Relaxed structures: MgF2

In strained MgF2, one F atom in 16 was replaced by O or S. All runs used one cell of 24 atoms, in which the atoms and the lattice normal to the strained plane relaxed.

MgF2 (P42/mnm), under +1.5% of biaxial strain in the (001) plane, relaxed in PBE (VASP):
{"group": "P4_2/mnm", "cell": {"a": 4.754, "c": 3.058}, "sites": [["F", "4g", 0.1963, 0.1963, 0.5], ["Mg", "2a", 0, 0, 0]]}

O substituting for F in MgF2 (P42/mnm), under +1.5% of biaxial strain in the (001) plane, 1 in 16, spin-polarized, relaxed in PBE (VASP):
{"group": "Imm2", "cell": {"a": 6.724, "b": 12.272, "c": 6.724}, "sites": [["F", "2a", 0, 0, 0.3014], ["F", "2b", 0, 0.5, 0.303], ["F", "2b", 0, 0.5, 0.6959], ["F", "4d", 0, 0.2508, 0.3025], ["F", "4d", 0, 0.2514, 0.6958], ["F", "8e", 0.1963, 0.3755, 0.0003], ["F", "8e", 0.1973, 0.1256, 0.002], ["Mg", "2a", 0, 0, 0.0053], ["Mg", "2b", 0, 0.5, 0.9986], ["Mg", "4d", 0, 0.1264, 0.4971], ["Mg", "4d", 0, 0.2498, 0.9984], ["Mg", "4d", 0, 0.3752, 0.4999], ["O", "2a", 0, 0, 0.6994]]}

S substituting for F in MgF2 (P42/mnm), under +1.5% of biaxial strain in the (001) plane, 1 in 16, spin-polarized, relaxed in PBE (VASP):
{"group": "Imm2", "cell": {"a": 6.724, "b": 12.626, "c": 6.724}, "sites": [["F", "2a", 0, 0, 0.3172], ["F", "2b", 0, 0.5, 0.3011], ["F", "2b", 0, 0.5, 0.6932], ["F", "4d", 0, 0.2524, 0.6888], ["F", "4d", 0, 0.2618, 0.2954], ["F", "8e", 0.1939, 0.3729, 0.984], ["F", "8e", 0.1977, 0.1282, 0.0248], ["Mg", "2a", 0, 0, 0.0457], ["Mg", "2b", 0, 0.5, 0.9943], ["Mg", "4d", 0, 0.1394, 0.4745], ["Mg", "4d", 0, 0.2495, 0.9895], ["Mg", "4d", 0, 0.3778, 0.5033], ["S", "2a", 0, 0, 0.7104]]}
